Relaxed structures from a DFT study of Ti on C's site in C (Fd-3m)

They can include metastable forms and reference structures, such as a clean host or a free molecule. Learned potentials proposed many of the starting structures, and made any amorphous part.

A periodic cell (C127Ti), relaxed in r2SCAN:
128
Lattice="7.1195 -7.1195 0 7.1195 0 7.1195 0 -7.1195 7.1195" pbc="T T T"
C 4.863 -3.987 1.317
C 3.132 -2.255 1.317
C 6.498 -5.611 1.505
C 1.493 -0.596 1.458
C 7.582 -8.492 2.236
C 3.989 -4.902 2.214
C 2.221 -3.131 2.212
C 5.744 -6.665 2.251
C 6.675 -7.573 3.107
C 4.863 -5.799 3.127
C 8.45 -5.796 3.107
C 3.109 -4.015 3.101
C 6.676 -3.99 3.128
C 1.328 -2.254 3.12
C 4.891 -2.235 3.098
C 3.131 -0.451 3.119
C 7.562 -10.245 3.991
C 5.781 -8.464 3.993
C 9.341 -8.465 3.996
C 3.998 -6.682 3.994
C 7.559 -6.683 3.995
C 2.221 -4.903 3.985
C 5.776 -4.904 4
C 3.999 -3.125 3.992
C 6.673 -9.354 4.881
C 4.891 -7.577 4.882
C 8.45 -7.575 4.883
C 3.131 -5.799 4.861
C 6.672 -5.794 4.886
C 10.231 -5.796 4.881
C 1.328 -3.997 4.863
C 4.891 -4.018 4.882
C 8.452 -4.015 4.881
C 6.675 -2.262 4.854
C 3.108 -2.235 4.881
C 4.864 -0.451 4.854
C 7.58 -11.998 5.745
C 2.253 -6.67 5.743
C 5.781 -10.242 5.771
C 9.341 -10.239 5.769
C 4.002 -8.467 5.772
C 7.559 -8.464 5.773
C 11.11 -8.469 5.767
C 5.78 -6.686 5.771
C 9.338 -6.685 5.771
C 4.005 -4.903 5.769
C 7.561 -4.905 5.772
C 5.776 -3.135 5.767
C 1.494 -5.653 6.521
C 6.498 -0.643 6.476
C 6.673 -11.127 6.665
C 4.893 -9.355 6.662
C 8.451 -9.353 6.661
C 3.121 -7.575 6.66
C 6.672 -7.573 6.661
C 10.227 -7.577 6.659
C 4.895 -5.795 6.66
C 8.451 -5.796 6.661
C 12.004 -5.799 6.665
C 3.131 -3.995 6.665
C 6.671 -4.019 6.66
C 10.23 -4.016 6.66
C 4.864 -2.263 6.665
C 8.45 -2.241 6.662
Ti 7.481 -13.802 7.549
C 9.373 -11.997 7.536
C 11.116 -10.247 7.548
C 12.863 -8.503 7.53
C 5.743 -11.986 7.572
C 3.995 -10.243 7.552
C 7.56 -10.241 7.553
C 2.254 -8.493 7.565
C 5.782 -8.463 7.55
C 9.338 -8.464 7.55
C 4.005 -6.685 7.55
C 7.56 -6.685 7.551
C 11.113 -6.686 7.55
C 5.78 -4.907 7.551
C 9.337 -4.905 7.551
C 7.56 -3.13 7.55
C 8.45 -11.13 8.44
C 6.67 -9.352 8.442
C 10.231 -9.354 8.439
C 4.895 -7.575 8.441
C 8.451 -7.575 8.44
C 12.004 -7.571 8.438
C 3.121 -5.794 8.441
C 6.671 -5.796 8.44
C 10.226 -5.795 8.441
C 4.891 -4.016 8.44
C 8.45 -4.019 8.442
C 6.673 -2.243 8.437
C 11.123 -12.025 9.332
C 5.777 -10.237 9.334
C 9.339 -10.242 9.328
C 12.899 -10.247 9.329
C 4.006 -8.466 9.332
C 7.56 -8.465 9.33
C 11.118 -8.464 9.33
C 5.781 -6.685 9.33
C 9.338 -6.686 9.33
C 7.558 -4.907 9.331
C 9.372 -13.819 9.357
C 7.545 -11.99 9.366
C 10.23 -11.135 10.22
C 8.452 -9.356 10.22
C 12.014 -9.353 10.219
C 6.67 -7.578 10.218
C 10.231 -7.574 10.221
C 4.892 -5.796 10.221
C 8.451 -5.795 10.218
C 6.672 -4.015 10.221
C 11.116 -13.808 11.108
C 9.339 -12.026 11.112
C 12.901 -12.026 11.11
C 7.557 -10.245 11.111
C 11.121 -10.245 11.108
C 5.774 -8.469 11.101
C 9.338 -8.465 11.108
C 7.56 -6.687 11.105
C 12.013 -11.135 12.001
C 10.231 -9.356 11.999
C 8.45 -7.574 11.995
C 6.675 -5.8 11.994
C 12.863 -13.826 12.853
C 11.119 -12.025 12.891
C 9.339 -10.246 12.891
C 7.546 -8.502 12.854

A periodic cell (C127Ti, charge +1, atomic moments summing to 0.9 μB), relaxed in r2SCAN:
128
Lattice="7.1195 -7.1195 0 7.1195 0 7.1195 0 -7.1195 7.1195" pbc="T T T"
C 4.862 -3.971 1.344
C 3.127 -2.235 1.329
C 1.451 -0.524 1.408
C 6.496 -5.537 1.59
C 7.581 -8.466 2.233
C 3.991 -4.887 2.232
C 2.224 -3.115 2.222
C 5.761 -6.652 2.271
C 6.685 -7.56 3.124
C 4.864 -5.776 3.147
C 8.464 -5.783 3.124
C 3.107 -4.001 3.116
C 6.672 -3.968 3.15
C 1.334 -2.235 3.123
C 4.889 -2.221 3.108
C 3.127 -0.441 3.121
C 7.567 -10.234 4.002
C 5.789 -8.453 4.006
C 9.343 -8.453 4.002
C 4.003 -6.675 4.008
C 7.57 -6.671 4.01
C 2.226 -4.896 4.001
C 5.781 -4.889 4.019
C 4.003 -3.115 4.002
C 6.681 -9.344 4.894
C 4.901 -7.565 4.895
C 8.458 -7.565 4.895
C 3.132 -5.789 4.879
C 6.678 -5.784 4.899
C 10.241 -5.787 4.895
C 1.337 -3.992 4.88
C 4.891 -4.009 4.896
C 8.463 -4.007 4.894
C 6.673 -2.263 4.856
C 3.107 -2.228 4.888
C 4.863 -0.457 4.858
C 7.587 -12 5.769
C 5.79 -10.233 5.786
C 9.346 -10.233 5.783
C 4.012 -8.456 5.782
C 7.567 -8.453 5.785
C 11.11 -8.464 5.774
C 2.259 -6.67 5.763
C 5.788 -6.676 5.785
C 9.346 -6.675 5.784
C 4.01 -4.897 5.784
C 7.569 -4.897 5.784
C 5.781 -3.132 5.777
C 6.495 -0.705 6.426
C 1.485 -5.688 6.58
C 6.686 -11.115 6.68
C 4.9 -9.344 6.673
C 8.459 -9.342 6.673
C 3.129 -7.567 6.67
C 6.679 -7.564 6.674
C 10.233 -7.568 6.67
C 4.901 -5.786 6.674
C 8.459 -5.786 6.673
C 12.014 -5.795 6.683
C 3.133 -3.991 6.676
C 6.678 -4.012 6.671
C 10.241 -4.008 6.675
C 4.864 -2.26 6.663
C 8.465 -2.238 6.67
Ti 7.303 -13.754 7.522
C 12.879 -8.503 7.54
C 5.76 -11.968 7.591
C 9.379 -11.993 7.558
C 4.001 -10.228 7.563
C 7.57 -10.227 7.568
C 11.124 -10.24 7.562
C 2.25 -8.469 7.567
C 5.788 -8.454 7.562
C 9.347 -8.454 7.563
C 4.012 -6.676 7.562
C 7.568 -6.675 7.562
C 11.121 -6.677 7.563
C 5.789 -4.897 7.563
C 9.346 -4.897 7.562
C 7.569 -3.123 7.559
C 12.015 -7.557 8.444
C 6.684 -2.236 8.447
C 8.465 -11.112 8.455
C 6.678 -9.338 8.455
C 10.241 -9.343 8.451
C 4.901 -7.564 8.452
C 8.459 -7.565 8.452
C 3.129 -5.783 8.454
C 6.679 -5.787 8.451
C 10.234 -5.783 8.455
C 4.9 -4.008 8.452
C 8.458 -4.008 8.452
C 11.131 -12.014 9.344
C 5.78 -10.218 9.348
C 9.353 -10.229 9.344
C 12.908 -10.239 9.34
C 4.006 -8.452 9.339
C 7.57 -8.454 9.342
C 11.131 -8.455 9.342
C 5.788 -6.675 9.341
C 9.347 -6.676 9.341
C 7.567 -4.898 9.341
C 9.369 -13.799 9.354
C 7.576 -11.96 9.397
C 10.243 -11.124 10.234
C 8.463 -9.343 10.232
C 12.025 -9.344 10.231
C 6.678 -7.568 10.226
C 10.242 -7.563 10.23
C 4.9 -5.786 10.231
C 8.459 -5.786 10.229
C 6.681 -4.007 10.232
C 11.12 -13.795 11.115
C 9.352 -12.014 11.127
C 12.909 -12.018 11.121
C 7.573 -10.235 11.123
C 11.132 -10.235 11.123
C 5.78 -8.461 11.106
C 9.353 -8.456 11.118
C 7.571 -6.68 11.115
C 12.025 -11.127 12.015
C 10.243 -9.347 12.012
C 8.464 -7.567 12.001
C 6.686 -5.794 12.003
C 7.576 -8.51 12.849
C 12.879 -13.824 12.857
C 11.132 -12.016 12.904
C 9.353 -10.241 12.902

A periodic cell (C127Ti), relaxed in r2SCAN:
128
Lattice="7.1195 -7.1195 0 7.1195 0 7.1195 0 -7.1195 7.1195" pbc="T T T"
Ti 7.261 -6.952 0.707
C 4.853 -3.966 1.308
C 3.138 -2.25 1.309
C 6.506 -5.52 1.471
C 1.581 -0.59 1.464
C 7.608 -8.486 2.241
C 5.736 -6.619 2.241
C 3.98 -4.881 2.208
C 2.223 -3.123 2.208
C 6.682 -7.544 3.101
C 4.857 -5.768 3.123
C 8.449 -5.778 3.098
C 3.099 -4.005 3.103
C 6.67 -3.967 3.125
C 1.338 -2.247 3.122
C 4.886 -2.219 3.093
C 3.139 -0.435 3.123
C 7.557 -10.24 3.995
C 9.343 -8.453 3.997
C 5.779 -8.444 3.978
C 3.983 -6.666 3.994
C 7.561 -6.662 3.989
C 2.207 -4.897 3.993
C 5.769 -4.881 3.997
C 3.991 -3.113 3.987
C 6.669 -2.25 4.841
C 4.853 -0.434 4.84
C 6.669 -9.336 4.871
C 4.889 -7.556 4.872
C 8.449 -7.56 4.877
C 3.099 -5.791 4.882
C 6.666 -5.776 4.878
C 10.226 -5.777 4.872
C 1.315 -4.008 4.882
C 4.877 -4.006 4.88
C 8.448 -3.998 4.872
C 3.099 -2.229 4.88
C 7.55 -12.02 5.775
C 5.776 -10.223 5.76
C 9.327 -10.239 5.771
C 11.099 -8.453 5.755
C 4.001 -8.447 5.76
C 7.555 -8.448 5.764
C 2.205 -6.673 5.775
C 5.776 -6.668 5.765
C 9.334 -6.667 5.763
C 3.986 -4.897 5.771
C 7.556 -4.889 5.763
C 5.769 -3.123 5.755
C 6.506 -0.597 6.394
C 10.22 -7.559 6.65
C 1.347 -5.765 6.641
C 4.856 -2.248 6.643
C 6.66 -11.109 6.654
C 4.889 -9.336 6.65
C 8.443 -9.34 6.655
C 3.118 -7.565 6.654
C 6.667 -7.558 6.653
C 4.886 -5.781 6.656
C 8.446 -5.779 6.652
C 11.999 -5.777 6.651
C 3.099 -4.007 6.665
C 6.666 -4.003 6.65
C 10.226 -3.998 6.651
C 8.449 -2.223 6.652
C 9.325 -12.02 7.548
C 3.995 -10.227 7.544
C 7.552 -10.225 7.545
C 11.103 -10.239 7.54
C 12.856 -8.486 7.493
C 5.776 -8.447 7.542
C 9.332 -8.448 7.542
C 3.999 -6.671 7.545
C 7.555 -6.668 7.542
C 11.106 -6.662 7.536
C 5.776 -4.89 7.543
C 9.333 -4.889 7.541
C 7.561 -3.115 7.536
C 5.73 -11.948 7.553
C 2.276 -8.489 7.556
C 8.446 -11.11 8.438
C 6.665 -9.335 8.434
C 10.227 -9.336 8.43
C 4.891 -7.559 8.434
C 8.445 -7.558 8.432
C 11.996 -7.543 8.417
C 3.118 -5.779 8.439
C 6.667 -5.779 8.432
C 10.22 -5.776 8.433
C 4.889 -3.997 8.43
C 8.449 -4.003 8.434
C 6.683 -2.226 8.418
C 11.12 -12.005 9.321
C 5.769 -10.217 9.327
C 9.337 -10.223 9.321
C 12.899 -10.223 9.318
C 4.007 -8.454 9.327
C 7.555 -8.447 9.321
C 11.118 -8.444 9.318
C 5.776 -6.668 9.321
C 9.332 -6.668 9.322
C 7.555 -4.89 9.322
C 9.396 -13.801 9.364
C 7.545 -11.951 9.363
C 10.229 -11.114 10.21
C 8.448 -9.336 10.21
C 12.012 -9.332 10.206
C 6.665 -7.56 10.209
C 10.227 -7.556 10.21
C 4.888 -5.776 10.21
C 8.443 -5.781 10.214
C 6.669 -3.998 10.211
C 11.114 -13.789 11.101
C 9.337 -12.005 11.103
C 12.895 -12.006 11.097
C 7.554 -10.227 11.101
C 11.118 -10.224 11.099
C 5.769 -8.453 11.09
C 9.337 -8.447 11.097
C 7.552 -6.671 11.099
C 12.008 -11.115 11.989
C 10.229 -9.336 11.989
C 8.446 -7.564 11.984
C 6.66 -5.78 11.983
C 12.85 -13.799 12.821
C 7.545 -8.489 12.825
C 11.113 -12.005 12.879
C 9.337 -10.229 12.88

A periodic cell (C127Ti, charge +1, net moment 1 μB), relaxed in HSE06:
128
Lattice="7.1195 -7.1195 0 7.1195 0 7.1195 0 -7.1195 7.1195" pbc="T T T"
Ti 7.225 -6.897 0.67
C 4.869 -3.971 1.337
C 3.146 -2.248 1.327
C 1.551 -0.563 1.442
C 6.505 -5.5 1.552
C 7.606 -8.476 2.241
C 3.993 -4.885 2.227
C 2.233 -3.123 2.221
C 5.753 -6.631 2.27
C 6.693 -7.548 3.121
C 4.863 -5.767 3.146
C 8.469 -5.782 3.123
C 3.11 -4.006 3.118
C 6.674 -3.967 3.147
C 1.348 -2.242 3.127
C 4.896 -2.222 3.108
C 3.145 -0.442 3.132
C 7.57 -10.239 4.004
C 9.353 -8.455 4.008
C 5.793 -8.45 3.997
C 3.997 -6.674 4.012
C 7.576 -6.667 4.008
C 2.222 -4.899 4.006
C 5.782 -4.886 4.018
C 4.004 -3.117 4.002
C 6.685 -9.34 4.888
C 4.904 -7.561 4.89
C 8.463 -7.564 4.894
C 3.113 -5.793 4.896
C 6.68 -5.782 4.896
C 10.246 -5.784 4.892
C 1.332 -4.005 4.891
C 4.888 -4.012 4.897
C 8.466 -4.007 4.89
C 6.675 -2.262 4.852
C 3.11 -2.232 4.891
C 4.87 -0.452 4.856
C 7.57 -12.014 5.78
C 5.792 -10.228 5.777
C 9.342 -10.24 5.785
C 4.016 -8.454 5.776
C 7.57 -8.452 5.781
C 11.113 -8.461 5.77
C 2.224 -6.679 5.786
C 5.79 -6.673 5.782
C 9.35 -6.673 5.78
C 4 -4.902 5.787
C 7.572 -4.896 5.78
C 5.783 -3.132 5.771
C 6.513 -0.665 6.39
C 1.365 -5.761 6.647
C 6.682 -11.11 6.669
C 4.905 -9.341 6.667
C 8.46 -9.343 6.671
C 3.132 -7.569 6.667
C 6.682 -7.563 6.67
C 10.236 -7.565 6.666
C 4.9 -5.787 6.672
C 8.462 -5.785 6.669
C 12.02 -5.789 6.674
C 3.114 -4.011 6.677
C 6.681 -4.011 6.666
C 10.246 -4.008 6.669
C 4.864 -2.26 6.652
C 8.47 -2.24 6.665
C 12.874 -8.502 7.517
C 5.765 -11.96 7.57
C 9.344 -12.02 7.564
C 4.011 -10.232 7.557
C 7.57 -10.228 7.562
C 11.117 -10.246 7.558
C 2.281 -8.489 7.562
C 5.791 -8.452 7.559
C 9.349 -8.453 7.559
C 4.013 -6.676 7.56
C 7.571 -6.674 7.559
C 11.123 -6.67 7.555
C 5.791 -4.897 7.558
C 9.35 -4.896 7.558
C 7.576 -3.124 7.552
C 6.681 -9.338 8.45
C 10.243 -9.341 8.446
C 4.905 -7.564 8.449
C 8.461 -7.563 8.448
C 12.012 -7.549 8.435
C 6.682 -5.785 8.448
C 10.236 -5.782 8.45
C 4.904 -4.005 8.446
C 8.463 -4.009 8.449
C 6.694 -2.236 8.433
C 8.465 -11.11 8.455
C 3.132 -5.783 8.452
C 11.135 -12.012 9.338
C 5.784 -10.218 9.345
C 9.356 -10.227 9.339
C 12.913 -10.233 9.334
C 4.017 -8.456 9.34
C 7.571 -8.453 9.337
C 11.135 -8.452 9.336
C 5.792 -6.674 9.337
C 9.349 -6.674 9.337
C 7.57 -4.896 9.337
C 9.399 -13.799 9.37
C 7.581 -11.952 9.391
C 10.247 -11.121 10.228
C 8.466 -9.341 10.226
C 12.029 -9.339 10.223
C 6.682 -7.565 10.223
C 10.243 -7.561 10.226
C 4.905 -5.783 10.226
C 8.46 -5.787 10.227
C 6.685 -4.004 10.225
C 11.13 -13.793 11.117
C 9.358 -12.011 11.123
C 12.911 -12.013 11.113
C 7.578 -10.234 11.118
C 11.136 -10.231 11.116
C 5.785 -8.46 11.104
C 9.356 -8.455 11.112
C 7.571 -6.677 11.113
C 12.027 -11.122 12.006
C 10.247 -9.344 12.006
C 8.465 -7.571 11.995
C 6.683 -5.785 11.996
C 12.886 -13.806 12.846
C 7.582 -8.507 12.837
C 11.136 -12.013 12.897
C 9.358 -10.24 12.895

A periodic cell (C127Ti), relaxed in HSE06:
128
Lattice="7.1195 -7.1195 0 7.1195 0 7.1195 0 -7.1195 7.1195" pbc="T T T"
C 3.1 -2.223 1.345
C 4.857 -3.982 1.367
C 1.347 -0.465 1.37
C 6.509 -5.635 1.61
C 7.55 -8.45 2.236
C 2.207 -3.111 2.239
C 5.73 -6.67 2.308
C 3.98 -4.896 2.254
C 6.66 -7.569 3.146
C 8.445 -5.785 3.145
C 3.099 -4.001 3.13
C 1.315 -2.222 3.128
C 4.877 -2.224 3.129
C 3.099 -0.439 3.128
C 4.854 -5.795 3.169
C 6.669 -3.98 3.168
C 7.557 -10.229 4.016
C 5.776 -8.463 4.032
C 9.327 -8.452 4.017
C 3.995 -6.679 4.028
C 7.552 -6.678 4.029
C 2.223 -4.896 4.013
C 5.769 -4.896 4.038
C 3.991 -3.117 4.023
C 6.669 -9.351 4.918
C 4.888 -7.572 4.919
C 8.443 -7.568 4.915
C 3.138 -5.794 4.887
C 6.665 -5.789 4.92
C 10.227 -5.793 4.919
C 1.337 -3.983 4.889
C 4.886 -4.01 4.917
C 8.448 -4.013 4.918
C 6.669 -2.262 4.885
C 3.099 -2.224 4.907
C 4.858 -0.461 4.887
C 7.606 -11.983 5.769
C 5.78 -10.245 5.811
C 9.342 -10.227 5.801
C 4.001 -8.463 5.807
C 7.555 -8.459 5.807
C 11.1 -8.468 5.801
C 2.276 -6.669 5.764
C 5.776 -6.681 5.808
C 9.332 -6.681 5.807
C 4.006 -4.896 5.802
C 7.554 -4.902 5.808
C 5.769 -3.132 5.802
C 1.577 -5.642 6.547
C 6.509 -0.704 6.542
C 6.682 -11.123 6.711
C 4.889 -9.352 6.699
C 8.449 -9.346 6.695
C 3.117 -7.57 6.69
C 6.667 -7.57 6.697
C 10.22 -7.573 6.696
C 4.891 -5.79 6.695
C 8.445 -5.791 6.697
C 11.996 -5.806 6.712
C 3.138 -3.98 6.7
C 6.665 -4.014 6.696
C 10.227 -4.013 6.699
C 4.854 -2.263 6.7
C 8.446 -2.239 6.691
Ti 7.258 -13.514 7.3
C 5.737 -11.983 7.634
C 9.395 -11.978 7.574
C 3.984 -10.23 7.589
C 7.561 -10.234 7.592
C 11.114 -10.241 7.585
C 2.206 -8.45 7.582
C 5.776 -8.459 7.586
C 9.333 -8.46 7.588
C 12.849 -8.521 7.576
C 3.999 -6.678 7.584
C 7.555 -6.681 7.587
C 11.106 -6.687 7.593
C 5.776 -4.902 7.587
C 9.332 -4.901 7.587
C 7.552 -3.124 7.584
C 8.449 -11.125 8.477
C 10.226 -9.351 8.477
C 6.666 -9.346 8.479
C 4.886 -7.568 8.473
C 8.446 -7.57 8.476
C 11.999 -7.572 8.478
C 3.117 -5.784 8.475
C 6.667 -5.791 8.476
C 10.22 -5.79 8.479
C 4.889 -4.013 8.478
C 8.443 -4.009 8.473
C 6.66 -2.24 8.475
C 9.326 -13.795 9.355
C 7.546 -11.978 9.424
C 11.12 -12.021 9.369
C 5.769 -10.226 9.373
C 9.337 -10.239 9.369
C 12.895 -10.246 9.369
C 3.986 -8.452 9.358
C 7.556 -8.46 9.366
C 11.113 -8.463 9.37
C 5.776 -6.681 9.364
C 9.334 -6.681 9.366
C 7.555 -4.901 9.364
C 10.229 -11.133 10.259
C 8.448 -9.351 10.256
C 12.008 -9.353 10.259
C 6.666 -7.573 10.251
C 10.226 -7.571 10.257
C 4.889 -5.793 10.257
C 8.448 -5.79 10.252
C 6.669 -4.013 10.258
C 11.103 -13.803 11.135
C 7.554 -10.241 11.147
C 11.118 -10.244 11.149
C 5.769 -8.468 11.132
C 9.337 -8.464 11.145
C 7.561 -6.687 11.139
C 9.337 -12.022 11.151
C 12.899 -12.025 11.15
C 12.012 -11.137 12.042
C 10.229 -9.354 12.038
C 8.449 -7.572 12.03
C 6.682 -5.805 12.028
C 12.856 -13.848 12.888
C 11.118 -12.025 12.93
C 9.337 -10.246 12.927
C 7.546 -8.518 12.884

A periodic cell (C127Ti, charge -1, net moment 1 μB), relaxed in HSE06:
128
Lattice="7.1195 -7.1195 0 7.1195 0 7.1195 0 -7.1195 7.1195" pbc="T T T"
C 4.866 -3.978 1.327
C 3.144 -2.248 1.325
C 6.492 -5.599 1.516
C 1.517 -0.597 1.479
C 7.592 -8.478 2.242
C 3.995 -4.893 2.226
C 2.228 -3.122 2.222
C 5.744 -6.649 2.26
C 6.681 -7.559 3.109
C 4.867 -5.793 3.139
C 8.458 -5.791 3.11
C 3.113 -4.007 3.112
C 6.685 -3.983 3.136
C 1.333 -2.245 3.128
C 4.9 -2.226 3.111
C 3.143 -0.441 3.132
C 7.569 -10.236 4.001
C 5.79 -8.454 4
C 9.348 -8.458 4.005
C 4.005 -6.674 4.004
C 7.566 -6.675 3.999
C 2.229 -4.896 3.999
C 5.783 -4.895 4.008
C 4.005 -3.117 4.002
C 6.679 -9.347 4.891
C 4.902 -7.566 4.891
C 8.458 -7.566 4.891
C 3.144 -5.794 4.871
C 6.679 -5.785 4.892
C 10.237 -5.787 4.891
C 1.332 -3.989 4.874
C 4.9 -4.009 4.893
C 8.458 -4.007 4.891
C 6.684 -2.251 4.868
C 3.114 -2.227 4.892
C 4.867 -0.441 4.864
C 7.593 -11.995 5.761
C 5.79 -10.238 5.784
C 9.348 -10.233 5.78
C 4.013 -8.456 5.782
C 7.567 -8.456 5.781
C 11.115 -8.461 5.778
C 2.268 -6.655 5.753
C 5.79 -6.677 5.782
C 9.345 -6.676 5.781
C 4.015 -4.894 5.78
C 7.567 -4.896 5.782
C 5.783 -3.124 5.779
C 1.516 -5.639 6.525
C 6.494 -0.633 6.488
C 6.68 -11.128 6.679
C 4.901 -9.347 6.672
C 8.458 -9.347 6.671
C 3.131 -7.567 6.672
C 6.68 -7.567 6.671
C 10.233 -7.568 6.671
C 4.904 -5.786 6.671
C 8.457 -5.786 6.671
C 12.012 -5.79 6.675
C 3.143 -3.985 6.679
C 6.678 -4.008 6.671
C 10.237 -4.005 6.671
C 4.867 -2.255 6.678
C 8.459 -2.226 6.675
C 9.387 -11.986 7.54
C 12.863 -8.496 7.534
Ti 7.502 -13.797 7.562
C 5.742 -11.975 7.59
C 4.004 -10.234 7.565
C 7.567 -10.238 7.562
C 11.124 -10.239 7.558
C 2.269 -8.487 7.583
C 5.79 -8.457 7.561
C 9.343 -8.456 7.561
C 4.014 -6.676 7.562
C 7.567 -6.677 7.561
C 11.12 -6.676 7.561
C 5.789 -4.897 7.562
C 9.344 -4.897 7.561
C 7.567 -3.116 7.56
C 8.458 -11.127 8.448
C 12.011 -7.564 8.447
C 6.68 -2.226 8.444
C 6.679 -9.346 8.453
C 10.237 -9.347 8.45
C 4.904 -7.567 8.452
C 8.457 -7.567 8.452
C 3.129 -5.786 8.451
C 6.68 -5.787 8.452
C 10.233 -5.786 8.453
C 4.901 -4.006 8.452
C 8.457 -4.008 8.451
C 11.132 -12.017 9.34
C 5.783 -10.229 9.345
C 9.345 -10.236 9.339
C 12.91 -10.236 9.339
C 4.015 -8.458 9.343
C 7.566 -8.457 9.342
C 11.124 -8.455 9.34
C 5.789 -6.676 9.342
C 9.344 -6.677 9.342
C 7.567 -4.897 9.341
C 9.387 -13.818 9.37
C 7.548 -11.986 9.371
C 10.239 -11.127 10.23
C 8.458 -9.347 10.232
C 12.02 -9.345 10.229
C 6.679 -7.567 10.231
C 10.236 -7.566 10.232
C 4.901 -5.786 10.233
C 8.458 -5.787 10.232
C 6.679 -4.007 10.232
C 11.124 -13.8 11.119
C 9.345 -12.018 11.12
C 12.909 -12.019 11.123
C 7.563 -10.236 11.121
C 11.127 -10.236 11.121
C 5.783 -8.459 11.114
C 9.345 -8.455 11.122
C 7.567 -6.678 11.123
C 12.02 -11.128 12.013
C 10.239 -9.346 12.013
C 8.458 -7.563 12.014
C 6.681 -5.794 12.014
C 12.864 -13.824 12.863
C 11.124 -12.018 12.903
C 9.344 -10.236 12.902
C 7.548 -8.487 12.872

A periodic cell (C127Ti, charge +2, net moment 2 μB), relaxed in HSE06:
128
Lattice="7.1195 -7.1195 0 7.1195 0 7.1195 0 -7.1195 7.1195" pbc="T T T"
C 4.854 -3.98 1.373
C 3.099 -2.228 1.35
C 1.343 -0.473 1.378
C 6.504 -5.61 1.621
C 7.548 -8.456 2.242
C 2.207 -3.113 2.239
C 5.746 -6.679 2.301
C 3.982 -4.896 2.253
C 3.098 -3.999 3.128
C 1.317 -2.225 3.131
C 4.873 -2.223 3.128
C 3.099 -0.444 3.132
C 6.662 -7.572 3.152
C 4.853 -5.782 3.169
C 8.448 -5.786 3.153
C 6.656 -3.977 3.171
C 7.551 -10.228 4.015
C 5.773 -8.464 4.033
C 9.326 -8.452 4.019
C 3.995 -6.687 4.029
C 7.554 -6.679 4.033
C 2.222 -4.893 4.008
C 5.772 -4.897 4.04
C 3.993 -3.116 4.022
C 6.667 -9.35 4.919
C 4.888 -7.573 4.921
C 8.442 -7.567 4.918
C 3.136 -5.776 4.884
C 6.665 -5.79 4.923
C 10.226 -5.793 4.921
C 1.345 -3.974 4.88
C 4.883 -4.009 4.914
C 8.448 -4.015 4.921
C 6.655 -2.266 4.883
C 3.098 -2.222 4.904
C 4.852 -0.468 4.884
C 7.588 -11.979 5.768
C 5.777 -10.242 5.808
C 9.341 -10.221 5.799
C 4 -8.464 5.808
C 7.554 -8.457 5.807
C 11.1 -8.467 5.801
C 2.259 -6.688 5.779
C 5.776 -6.681 5.809
C 9.333 -6.68 5.808
C 4.009 -4.895 5.801
C 7.556 -4.903 5.809
C 5.772 -3.135 5.802
C 1.61 -5.579 6.491
C 6.494 -0.723 6.513
C 6.68 -11.115 6.71
C 4.889 -9.351 6.7
C 8.447 -9.342 6.696
C 3.118 -7.574 6.698
C 6.666 -7.569 6.698
C 10.218 -7.572 6.696
C 4.89 -5.791 6.697
C 8.444 -5.792 6.698
C 11.993 -5.805 6.711
C 3.138 -3.976 6.683
C 6.665 -4.017 6.696
C 10.226 -4.016 6.7
C 4.851 -2.264 6.688
C 8.448 -2.248 6.692
Ti 7.279 -13.537 7.312
C 5.745 -11.986 7.623
C 9.38 -11.99 7.595
C 3.987 -10.232 7.585
C 7.561 -10.229 7.592
C 11.114 -10.242 7.592
C 2.21 -8.459 7.582
C 5.776 -8.458 7.587
C 9.335 -8.459 7.588
C 12.862 -8.516 7.586
C 4.001 -6.68 7.586
C 7.555 -6.681 7.587
C 11.107 -6.687 7.592
C 5.776 -4.902 7.587
C 9.333 -4.903 7.587
C 7.554 -3.128 7.585
C 8.444 -11.115 8.482
C 6.664 -9.343 8.479
C 10.224 -9.349 8.479
C 4.886 -7.569 8.475
C 8.444 -7.57 8.475
C 11.994 -7.572 8.478
C 3.118 -5.792 8.479
C 6.665 -5.792 8.475
C 10.218 -5.79 8.479
C 4.888 -4.016 8.479
C 8.443 -4.013 8.474
C 6.662 -2.246 8.478
C 9.329 -13.796 9.363
C 7.561 -11.98 9.426
C 11.119 -12.021 9.37
C 5.771 -10.225 9.373
C 9.34 -10.238 9.372
C 12.893 -10.246 9.369
C 3.987 -8.453 9.358
C 7.557 -8.459 9.365
C 11.114 -8.464 9.371
C 5.776 -6.681 9.364
C 9.334 -6.682 9.365
C 7.555 -4.902 9.364
C 6.664 -7.574 10.249
C 8.447 -5.79 10.248
C 10.229 -11.132 10.261
C 12.007 -9.354 10.26
C 8.447 -9.349 10.256
C 10.224 -7.572 10.256
C 4.888 -5.794 10.256
C 6.667 -4.014 10.255
C 11.105 -13.799 11.137
C 12.896 -12.022 11.148
C 7.564 -10.243 11.148
C 5.77 -8.468 11.13
C 9.34 -8.465 11.145
C 7.56 -6.686 11.135
C 9.341 -12.021 11.154
C 11.118 -10.243 11.15
C 12.01 -11.136 12.041
C 10.228 -9.354 12.039
C 8.443 -7.574 12.023
C 6.68 -5.806 12.021
C 12.86 -13.839 12.89
C 11.119 -12.023 12.929
C 9.341 -10.248 12.927
C 7.56 -8.521 12.887
